Relaxed structures: Zr4PtCu

In Zr4PtCu, every Pt atom was replaced by Ni, Ag or Au. Each began in the structure of Zr4PtCu, and the atoms and the lattice relaxed within its symmetry.

Zr4PtCu (Cmmm), relaxed in PBEsol (our DFT code):
{"group": "Cmmm", "cell": {"a": 4.618, "b": 10.773, "c": 4.616}, "sites": [["Cu", "2c", 0, 0.5, 0.5], ["Pt", "2a", 0, 0, 0], ["Zr", "4i", 0, 0.3456, 0], ["Zr", "4j", 0, 0.1552, 0.5]]}

Zr4PtCu (Cmmm), relaxed in optPBE-vdW (VASP):
{"group": "Cmmm", "cell": {"a": 4.663, "b": 11.06, "c": 4.66}, "sites": [["Cu", "2c", 0, 0.5, 0.5], ["Pt", "2a", 0, 0, 0], ["Zr", "4i", 0, 0.3453, 0], ["Zr", "4j", 0, 0.1563, 0.5]]}

Zr4PtCu (Cmmm), relaxed in r2SCAN+rVV10 (our DFT code):
{"group": "Cmmm", "cell": {"a": 4.63, "b": 10.933, "c": 4.63}, "sites": [["Cu", "2c", 0, 0.5, 0.5], ["Pt", "2a", 0, 0, 0], ["Zr", "4i", 0, 0.346, 0], ["Zr", "4j", 0, 0.1554, 0.5]]}

Zr4PtCu (Cmmm), relaxed in HSE06 (our DFT code):
{"group": "Cmmm", "cell": {"a": 4.621, "b": 11.106, "c": 4.617}, "sites": [["Cu", "2c", 0, 0.5, 0.5], ["Pt", "2a", 0, 0, 0], ["Zr", "4i", 0, 0.3452, 0], ["Zr", "4j", 0, 0.1571, 0.5]]}

Zr4NiCu (Cmmm), relaxed in PBEsol (our DFT code):
{"group": "Cmmm", "cell": {"a": 4.496, "b": 10.865, "c": 4.495}, "sites": [["Cu", "2c", 0, 0.5, 0.5], ["Ni", "2a", 0, 0, 0], ["Zr", "4i", 0, 0.3482, 0], ["Zr", "4j", 0, 0.1526, 0.5]]}

Zr4NiCu (Cmmm), relaxed in optPBE-vdW (VASP):
{"group": "Cmmm", "cell": {"a": 4.56, "b": 11.071, "c": 4.558}, "sites": [["Cu", "2c", 0, 0.5, 0.5], ["Ni", "2a", 0, 0, 0], ["Zr", "4i", 0, 0.3474, 0], ["Zr", "4j", 0, 0.1535, 0.5]]}

Zr4NiCu (Cmmm), relaxed in r2SCAN+rVV10 (our DFT code):
{"group": "Cmmm", "cell": {"a": 4.526, "b": 10.975, "c": 4.516}, "sites": [["Cu", "2c", 0, 0.5, 0.5], ["Ni", "2a", 0, 0, 0], ["Zr", "4i", 0, 0.3482, 0], ["Zr", "4j", 0, 0.1527, 0.5]]}

Zr4NiCu (Cmmm), relaxed in HSE06 (our DFT code):
{"group": "Cmmm", "cell": {"a": 4.501, "b": 11.194, "c": 4.513}, "sites": [["Cu", "2c", 0, 0.5, 0.5], ["Ni", "2a", 0, 0, 0], ["Zr", "4i", 0, 0.3465, 0], ["Zr", "4j", 0, 0.1552, 0.5]]}

Zr4AgCu (Cmmm), relaxed in PBEsol (our DFT code):
{"group": "Cmmm", "cell": {"a": 4.545, "b": 11.468, "c": 4.538}, "sites": [["Ag", "2a", 0, 0, 0], ["Cu", "2c", 0, 0.5, 0.5], ["Zr", "4i", 0, 0.3417, 0], ["Zr", "4j", 0, 0.1581, 0.5]]}

Zr4AgCu (Cmmm), relaxed in optPBE-vdW (VASP):
{"group": "Cmmm", "cell": {"a": 4.616, "b": 11.65, "c": 4.61}, "sites": [["Ag", "2a", 0, 0, 0], ["Cu", "2c", 0, 0.5, 0.5], ["Zr", "4i", 0, 0.3407, 0], ["Zr", "4j", 0, 0.1592, 0.5]]}

Zr4AgCu (Cmmm), relaxed in r2SCAN+rVV10 (our DFT code):
{"group": "Cmmm", "cell": {"a": 4.576, "b": 11.542, "c": 4.58}, "sites": [["Ag", "2a", 0, 0, 0], ["Cu", "2c", 0, 0.5, 0.5], ["Zr", "4i", 0, 0.3418, 0], ["Zr", "4j", 0, 0.1581, 0.5]]}

Zr4AgCu (Cmmm), relaxed in HSE06 (our DFT code):
{"group": "Cmmm", "cell": {"a": 4.601, "b": 11.659, "c": 4.595}, "sites": [["Ag", "2a", 0, 0, 0], ["Cu", "2c", 0, 0.5, 0.5], ["Zr", "4i", 0, 0.3399, 0], ["Zr", "4j", 0, 0.1601, 0.5]]}

Zr4AuCu (Cmmm), relaxed in PBEsol (our DFT code):
{"group": "Cmmm", "cell": {"a": 4.563, "b": 11.389, "c": 4.552}, "sites": [["Au", "2a", 0, 0, 0], ["Cu", "2c", 0, 0.5, 0.5], ["Zr", "4i", 0, 0.343, 0], ["Zr", "4j", 0, 0.1578, 0.5]]}

Zr4AuCu (Cmmm), relaxed in optPBE-vdW (VASP):
{"group": "Cmmm", "cell": {"a": 4.633, "b": 11.554, "c": 4.625}, "sites": [["Au", "2a", 0, 0, 0], ["Cu", "2c", 0, 0.5, 0.5], ["Zr", "4i", 0, 0.3422, 0], ["Zr", "4j", 0, 0.1588, 0.5]]}

Zr4AuCu (Cmmm), relaxed in r2SCAN+rVV10 (our DFT code):
{"group": "Cmmm", "cell": {"a": 4.587, "b": 11.494, "c": 4.581}, "sites": [["Au", "2a", 0, 0, 0], ["Cu", "2c", 0, 0.5, 0.5], ["Zr", "4i", 0, 0.3432, 0], ["Zr", "4j", 0, 0.1579, 0.5]]}

Zr4AuCu (Cmmm), relaxed in HSE06 (our DFT code):
{"group": "Cmmm", "cell": {"a": 4.609, "b": 11.573, "c": 4.594}, "sites": [["Au", "2a", 0, 0, 0], ["Cu", "2c", 0, 0.5, 0.5], ["Zr", "4i", 0, 0.3417, 0], ["Zr", "4j", 0, 0.1594, 0.5]]}
